Relaxed structures: Rb2Ba3Cu2Sb2S10

One point defect at a time was put into Rb2Ba3Cu2Sb2S10: Sb-on-S antisite (next to 1 Cu and 1 S); H interstitial. The perfect cell has 38 atoms. Its lattice was held, and the atoms relaxed.

Rb2Ba3Cu2Sb2S10 (C2/m), relaxed in r2SCAN:
{"group": "C2/m", "cell": {"a": 16.062, "b": 7.408, "c": 9.308, "beta": 115.67}, "sites": [["Ba", "2c", 0, 0, 0.5], ["Ba", "4i", 0.167, 0, 0.0118], ["Cu", "4g", 0, 0.2907, 0], ["Rb", "4i", 0.209, 0.5, 0.4305], ["S", "4i", 0.1155, 0.5, 0.0072], ["S", "8j", 0.0645, 0.1451, 0.2362], ["S", "8j", 0.169, 0.2556, 0.7209], ["Sb", "4i", 0.0682, 0.5, 0.7209]]}

Rb2Ba3Cu2Sb2S10 (started in C2/m), relaxed in PBEsol (doubtful: it relaxed to a cell whose proportions differ from the given one's by over 8%):
{"group": "P-1", "cell": {"a": 7.258, "b": 8.685, "c": 9.199, "alpha": 113.49, "beta": 90.0, "gamma": 114.7}, "sites": [["Ba", "1a", 0, 0, 0], ["Ba", "2i", 0.1661, 0.3323, 0.511], ["Cu", "2i", 0.2943, 0, 0.5], ["Rb", "2i", 0.2896, 0.5791, 0.0637], ["S", "2i", 0.0815, 0.6585, 0.7785], ["S", "2i", 0.0845, 0.8724, 0.2616], ["S", "2i", 0.212, 0.1275, 0.7383], ["S", "2i", 0.3817, 0.7633, 0.4895], ["S", "2i", 0.4229, 0.3414, 0.2215], ["Sb", "2i", 0.4339, 0.8677, 0.7818]]}

A neutral Sb-on-S antisite (next to 1 Cu and 1 S) in Rb2Ba3Cu2Sb2S10 (C2/m), 38-atom cell, spin-polarized, relaxed in r2SCAN:
38
Lattice="8.0309 -3.704 -0.0027 4.0016 3.704 8.3875 -4.0292 -7.408 8.3902" pbc="T T T"
S 1.858 -1.938 1.814
S 5.897 -2.604 2.123
S 6.018 -4.764 2.247
Ba 3.411 -3.778 4.096
Cu 6.003 -1.461 4.06
S 4.15 0.064 4.064
Cu 6.004 -5.923 4.204
S -0.19 -3.69 4.235
Ba 0.69 -0.136 4.186
S 5.989 -4.886 6.212
Sb 6.251 -2.459 6.311
Sb 3.786 -7.424 6.539
S 2.152 -5.622 6.548
S 10.159 -1.912 6.496
S 2.237 -1.845 6.515
Sb 3.802 0.016 6.483
Rb -0.415 -3.677 7.78
Rb 7.791 0.158 8.006
Ba 3.993 3.671 8.357
Ba 3.918 -3.788 8.496
Rb 0.345 -7.352 8.953
Rb 8.463 -3.696 9.063
Sb 4.199 -7.385 10.196
S 5.853 -5.6 10.222
S -2.249 -5.519 10.214
Sb 4.234 -0.044 10.222
S 5.822 -1.86 10.308
S 1.818 -4.751 10.62
S 1.883 -2.608 10.621
Ba -0.697 -3.72 12.474
S 8.16 -3.721 12.517
S 3.813 -7.318 12.589
Cu 1.965 -5.843 12.586
Cu 1.98 -1.543 12.604
Ba 4.615 -3.744 12.704
S 2.075 -4.778 14.571
S 2.072 -2.625 14.576
S 6.177 -5.534 14.914

A neutral Sb-on-S antisite (next to 1 Cu and 1 S) in Rb2Ba3Cu2Sb2S10 (C2/m), 38-atom cell, spin-polarized, relaxed in PBEsol (doubtful: it relaxed to a cell whose proportions differ from the given one's by over 8%):
38
Lattice="7.8906 -3.6292 -0.0383 3.8946 3.6292 8.2478 -3.996 -7.2584 8.2861" pbc="T T T"
S 1.843 -1.869 1.793
S 5.824 -2.529 2.042
S 5.913 -4.696 2.184
Cu 5.849 -1.379 3.942
Ba 3.343 -3.702 4.028
S 4.013 0.087 3.954
Cu 5.88 -5.837 4.129
Ba 0.641 -0.116 4.123
S -0.168 -3.627 4.198
S 5.848 -4.803 6.118
Sb 6.114 -2.369 6.194
Sb 3.713 -7.275 6.448
S 2.061 -5.483 6.437
S 9.914 -1.857 6.356
S 2.15 -1.836 6.406
Sb 3.734 0.012 6.392
Rb -0.444 -3.602 7.719
Rb 7.621 0.151 7.908
Ba 3.882 3.582 8.218
Ba 3.818 -3.715 8.348
Rb 0.302 -7.206 8.775
Rb 8.281 -3.625 8.846
Sb 4.051 -7.245 10.016
Sb 4.096 -0.038 10.027
S 5.722 -5.468 10.067
S -2.23 -5.432 10.073
S 5.701 -1.844 10.111
S 1.76 -4.679 10.442
S 1.833 -2.534 10.445
Ba -0.726 -3.659 12.307
S 7.927 -3.644 12.269
S 3.723 -7.186 12.432
Cu 1.885 -5.76 12.397
Cu 1.886 -1.48 12.415
Ba 4.467 -3.658 12.489
S 1.957 -4.704 14.368
S 1.945 -2.55 14.375
S 5.978 -5.447 14.665

A neutral H interstitial in Rb2Ba3Cu2Sb2S10 (C2/m), 38-atom cell, spin-polarized, relaxed in r2SCAN:
39
Lattice="8.0309 -3.704 -0.0027 4.0016 3.704 8.3875 -4.0292 -7.408 8.3902" pbc="T T T"
Ba 7.924 -3.725 0.065
S 1.849 -1.934 1.868
S 5.884 -2.116 2.064
H 5.973 -3.581 2.164
Ba 3.511 -3.772 4.013
Cu 6.009 -1.355 4.178
S 4.156 0.1 4.221
Cu 6.073 -6.105 4.277
S -0.085 -3.887 4.309
Ba 8.628 -3.769 4.253
S 6.041 -2.645 6.03
S 6.101 -4.811 6.123
S 10.086 -1.892 6.541
S 2.167 -1.847 6.489
S 2.206 -5.585 6.556
Sb 3.699 0.033 6.607
Sb 3.747 -7.451 6.663
Rb -0.396 -3.692 7.835
Rb 7.583 0.005 7.807
Ba 4.03 -3.677 8.391
Rb 0.215 -7.293 8.861
Rb 8.381 -3.771 8.953
Sb 4.184 -7.345 10.248
S 5.916 -1.854 10.238
S 5.864 -5.567 10.256
S -2.273 -5.495 10.27
Sb 4.226 -0.035 10.263
S 1.867 -4.757 10.607
S 1.956 -2.618 10.639
S 10.159 -1.604 10.578
Ba -0.691 -3.709 12.52
Cu 1.968 -5.832 12.596
S 8.188 -3.769 12.649
Cu 1.972 -1.54 12.635
S 3.83 -7.279 12.674
Ba 4.633 -3.667 12.68
S 1.975 -4.761 14.592
S 2.036 -2.627 14.624
S 6.11 -5.524 14.948

A neutral H interstitial in Rb2Ba3Cu2Sb2S10 (C2/m), 38-atom cell, spin-polarized, relaxed in PBEsol (doubtful: it relaxed to a cell whose proportions differ from the given one's by over 8%):
39
Lattice="7.8906 -3.6292 -0.0383 3.8946 3.6292 8.2478 -3.996 -7.2584 8.2861" pbc="T T T"
Ba 7.788 -3.652 0.03
S 1.817 -1.863 1.84
S 5.873 -2.051 2.035
H 5.925 -3.606 2.125
Ba 3.439 -3.666 3.97
Ba 8.422 -3.659 4.143
Cu 5.901 -1.276 4.132
S 4.03 0.104 4.1
Cu 5.932 -6.012 4.178
S -0.09 -3.789 4.268
S 5.937 -4.724 6.009
S 5.905 -2.545 5.973
S 2.112 -5.442 6.434
S 2.079 -1.828 6.365
S 9.862 -1.819 6.386
Sb 3.629 0.04 6.503
Sb 3.671 -7.298 6.571
Rb 7.427 -0.002 7.733
Rb -0.437 -3.62 7.753
Ba 3.925 -3.602 8.249
Rb 0.195 -7.164 8.714
Rb 8.162 -3.709 8.678
Sb 4.036 -7.207 10.049
S -2.24 -5.4 10.119
S 5.737 -5.427 10.082
S 5.793 -1.845 10.095
Sb 4.09 -0.051 10.069
S 9.872 -1.602 10.333
S 1.821 -4.68 10.427
S 1.884 -2.538 10.445
Ba -0.727 -3.613 12.345
Cu 1.877 -5.738 12.402
S 7.938 -3.72 12.401
Cu 1.887 -1.494 12.431
S 3.757 -7.112 12.497
Ba 4.492 -3.613 12.471
S 1.864 -4.695 14.39
S 1.895 -2.559 14.407
S 5.906 -5.433 14.726
